Relaxed structures: Sc4InAlN6

One point defect at a time was put into Sc4InAlN6: Sc vacancy (site 1 of 4); Sc vacancy (site 2 of 4); Sc vacancy (site 3 of 4). The perfect cell has 36 atoms. Its lattice was held, and the atoms relaxed.

Sc4InAlN6 (Cm), relaxed in PBEsol (VASP):
{"group": "Cm", "cell": {"a": 10.36, "b": 3.153, "c": 8.902, "beta": 114.93}, "sites": [["Al", "2a", 0.3305, 0, 0.1626], ["In", "2a", 0.4986, 0.5, 0.4974], ["N", "2a", 0.0023, 0, 0.7588], ["N", "2a", 0.1754, 0.5, 0.0881], ["N", "2a", 0.1767, 0.5, 0.5876], ["N", "2a", 0.3241, 0, 0.4015], ["N", "2a", 0.3347, 0, 0.9234], ["N", "2a", 0.4867, 0.5, 0.2385], ["Sc", "2a", 0.0015, 0, 0.0038], ["Sc", "2a", 0.1648, 0.5, 0.3297], ["Sc", "2a", 0.1701, 0.5, 0.8397], ["Sc", "2a", 0.3346, 0, 0.6688]]}

A neutral Sc vacancy (site 1 of 4) in Sc4InAlN6 (Cm), 36-atom cell, spin-polarized, relaxed in PBEsol (VASP):
35
Lattice="-5.18 -4.7288 -0.005 -5.18 4.7288 -0.005 3.7597 0 -8.0691" pbc="T T T"
N 0.017 0 -7.466
N 0.073 -3.077 -7.429
N 0.073 3.077 -7.429
Sc 1.452 -1.539 -6.805
Sc -3.843 0 -6.833
Sc 1.452 1.539 -6.805
N -2.331 -1.584 -6.137
N -2.331 1.584 -6.137
N 2.8 0 -6.016
Sc -0.933 -3.164 -5.441
Sc -0.957 0 -5.406
Sc -0.933 3.164 -5.441
N -4.779 0 -4.767
N 0.375 -1.57 -4.735
N 0.375 1.57 -4.735
In -3.293 -1.592 -4.016
In -8.468 0 -4.025
In -3.293 1.592 -4.016
N -7.015 -1.576 -3.275
N -7.015 1.576 -3.275
N -1.865 0 -3.23
Sc -5.644 0 -2.661
Sc -5.649 -3.183 -2.592
Sc -5.649 3.183 -2.592
N -9.254 0 -1.969
N -4.198 -1.593 -1.942
N -4.198 1.593 -1.942
Al -8.035 -1.541 -1.275
Al -2.749 0 -1.275
Al -8.035 1.541 -1.275
N -1.608 -1.665 -0.772
N -1.608 1.665 -0.772
N -6.667 0 -0.717
Sc -5.177 -1.628 -0.037
Sc -5.177 1.628 -0.037

A neutral Sc vacancy (site 2 of 4) in Sc4InAlN6 (Cm), 36-atom cell, relaxed in PBEsol (VASP):
35
Lattice="-5.18 -4.7288 -0.005 -5.18 4.7288 -0.005 3.7597 0 -8.0691" pbc="T T T"
Sc -1.51 -1.538 -8.072
Sc -1.51 1.538 -8.072
N -0.054 -3.057 -7.522
N -0.017 0 -7.453
N -0.054 3.057 -7.522
Sc -3.778 -3.12 -6.775
Sc -3.778 3.12 -6.775
N -2.259 -1.684 -6.08
N -7.493 0 -6.15
N -2.259 1.684 -6.08
Sc -6.045 -1.542 -5.46
Sc -6.045 1.542 -5.46
Sc -1.023 0 -5.422
N 0.402 -1.564 -4.749
N 0.402 1.564 -4.749
N -4.811 0 -4.62
In -3.285 -1.566 -4.066
In -3.285 1.566 -4.066
In -8.446 0 -4.032
N -7.034 -1.585 -3.239
N -1.85 0 -3.241
N -7.034 1.585 -3.239
Sc -5.643 -3.144 -2.666
Sc -5.644 0 -2.672
Sc -5.643 3.144 -2.666
N -4.158 -1.576 -1.926
N -9.343 0 -1.94
N -4.158 1.576 -1.926
Al -8.021 -1.559 -1.256
Al -2.83 0 -1.305
Al -8.021 1.559 -1.256
N -6.698 0 -0.804
N -1.508 -1.573 -0.713
N -1.508 1.573 -0.713
Sc -10.276 0 -0.019

A neutral Sc vacancy (site 3 of 4) in Sc4InAlN6 (Cm), 36-atom cell, spin-polarized, relaxed in PBEsol (VASP):
35
Lattice="-5.18 -4.7288 -0.005 -5.18 4.7288 -0.005 3.7597 0 -8.0691" pbc="T T T"
Sc -1.441 -1.563 -8.072
Sc -1.441 1.563 -8.072
N 0.067 0 -7.645
N -0.009 -3.148 -7.459
N -0.009 3.148 -7.459
Sc 1.336 -1.539 -6.747
Sc -3.736 0 -6.718
Sc 1.336 1.539 -6.747
N -2.422 -1.671 -6.176
N -2.422 1.671 -6.176
N 2.818 0 -6.133
Sc -0.969 -3.102 -5.392
Sc -0.969 3.102 -5.392
N -4.792 0 -4.755
N -4.725 -3.057 -4.702
N -4.725 3.057 -4.702
In -3.206 -1.532 -4.051
In 1.805 0 -4.061
In -3.206 1.532 -4.051
N -7.019 -1.568 -3.249
N -7.019 1.568 -3.249
N -1.931 0 -3.05
Sc -5.626 -3.163 -2.703
Sc -5.631 0 -2.681
Sc -5.626 3.163 -2.703
N -4.165 -1.611 -1.938
N -9.315 0 -1.927
N -4.165 1.611 -1.938
Al -7.991 -1.58 -1.319
Al -2.809 0 -1.316
Al -7.991 1.58 -1.319
N -1.471 -1.611 -0.707
N -6.669 0 -0.71
N -1.471 1.611 -0.707
Sc -0.003 0 -0.019
